Relaxed structures: Cu4SbAs

One point defect at a time was put into Cu4SbAs: Cu vacancy (next to 1 As, 4 Cu and 4 Sb); Cu-on-As antisite; Sb vacancy. The perfect cell has 24 atoms. Its lattice was held, and the atoms relaxed.

Cu4SbAs (P4mm), relaxed in PBE (Quantum ESPRESSO):
{"group": "P4mm", "cell": {"a": 3.934, "c": 6.036}, "sites": [["As", "1b", 0.5, 0.5, 0.2903], ["Cu", "1a", 0, 0, 0.2747], ["Cu", "1b", 0.5, 0.5, 0.7153], ["Cu", "2c", 0, 0.5, 0.0101], ["Sb", "1a", 0, 0, 0.6994]]}

A neutral Cu vacancy (next to 1 As, 4 Cu and 4 Sb) in Cu4SbAs (P4mm), 24-atom cell, relaxed in PBE (Quantum ESPRESSO):
{"group": "I4mm", "cell": {"a": 7.868, "c": 12.072}, "sites": [["As", "2a", 0, 0, 0.1078], ["As", "2a", 0, 0, 0.6049], ["As", "4b", 0, 0.5, 0.1047], ["Cu", "2a", 0, 0, 0.8968], ["Cu", "4b", 0, 0.5, 0.3914], ["Cu", "8c", 0.247, 0.247, 0.6116], ["Cu", "8d", 0, 0.2461, 0.7472], ["Cu", "8d", 0, 0.2506, 0.2437], ["Sb", "8c", 0.2453, 0.2453, 0.3988]]}

A neutral Cu-on-As antisite in Cu4SbAs (P4mm), 24-atom cell, relaxed in PBE (Quantum ESPRESSO):
{"group": "I4mm", "cell": {"a": 7.868, "c": 12.072}, "sites": [["As", "2a", 0, 0, 0.1048], ["As", "4b", 0, 0.5, 0.104], ["Cu", "2a", 0, 0, 0.3803], ["Cu", "2a", 0, 0, 0.6076], ["Cu", "2a", 0, 0, 0.8941], ["Cu", "4b", 0, 0.5, 0.3923], ["Cu", "8c", 0.2381, 0.2381, 0.6135], ["Cu", "8d", 0, 0.2491, 0.7515], ["Cu", "8d", 0, 0.2537, 0.2382], ["Sb", "8c", 0.2429, 0.2429, 0.402]]}

A neutral Sb vacancy in Cu4SbAs (P4mm), 24-atom cell, relaxed in PBE (Quantum ESPRESSO):
{"group": "I4mm", "cell": {"a": 7.868, "c": 12.072}, "sites": [["As", "8c", 0.243, 0.243, 0.3532], ["Cu", "2a", 0, 0, 0.3579], ["Cu", "2a", 0, 0, 0.8622], ["Cu", "4b", 0, 0.5, 0.3643], ["Cu", "8c", 0.2404, 0.2404, 0.1423], ["Cu", "8d", 0, 0.244, 0.9944], ["Cu", "8d", 0, 0.2496, 0.4972], ["Sb", "2a", 0, 0, 0.6511], ["Sb", "4b", 0, 0.5, 0.1509]]}
